Computed properties of HfMoZrSnSe8 (P-1)

HfMoZrSnSe8 was built from HfMoSn2Se8 (C2/m; itself made from SnSe2 by substitution) by replacing 50% of the Sn by Zr in an ordered pattern.

How was it computed?
We optimised the atoms and lattice with plane-wave r2SCAN+rVV10 in VASP, keeping the symmetry. We then ran r2SCAN-L (VASP) on the result. For comparison we relaxed it with rev-vdW-DF2 (VASP).

Computing times, on virtual CPUs of a shared AMD EPYC server
Method | k-points | One run
r2SCAN+rVV10 (VASP) | 5×5×5 | 3.4 min on 16 CPUs
rev-vdW-DF2 (VASP) | 5×5×5 | 2.6 min on 16 CPUs
r2SCAN-L (VASP) | 5×5×5 | 3.9 min on 6 CPUs
One run is the wall time to compute the 12-atom cell from scratch, at fixed geometry with those k-points, plus any analysis of its bands, orbitals and charges, which differs between methods.

r2SCAN-L is an orbital-free form of r2SCAN, which takes the density's Laplacian in place of the kinetic energy density. The density of states is a broadened average over interpolated bands, and can be 20% or more from the value at the Fermi level itself.

Where are the atoms?
The crystal is triclinic (P-1). Its primitive cell in extended XYZ format, in Å:
12
Lattice="-4.0562 -4.5644 3.6969 -4.0285 -4.6234 -3.7437 8.974 0.326 -0.0315" pbc="T T T"
Se -4.14 -6.523 -0.038
Se -1.37 -4.906 1.874
Se 2.259 -3.955 -1.953
Se 5.029 -2.339 -0.04
Se -0.09 -1.848 0.068
Se -1.32 -4.925 -1.981
Se 2.21 -3.936 1.902
Se 0.979 -7.014 -0.146
Mo 4.487 0.163 -0.016
Zr -2.028 -2.282 1.848
Sn -2.014 -2.312 -1.872
Hf 0.445 -4.431 -0.039

What does the calculation predict?
Formation energy (eV/atom): r2SCAN+rVV10 gives −0.930, rev-vdW-DF2 gives −0.799
Volume per atom (Å³): r2SCAN+rVV10 gives 24.74, rev-vdW-DF2 gives 24.37
Density of states within 0.4 eV of E_F (states/eV per atom): r2SCAN+rVV10 gives 0.41, rev-vdW-DF2 gives 0.46, r2SCAN-L gives 0.45

It has no band gap in r2SCAN+rVV10, and the states at the Fermi level are mainly Mo d and Se p.

What is known of its stability?
Its r2SCAN+rVV10 energy of mixing from HfMoSn2Se8 and HfMoZr2Se8 in the C2/m structure is +20 meV/atom.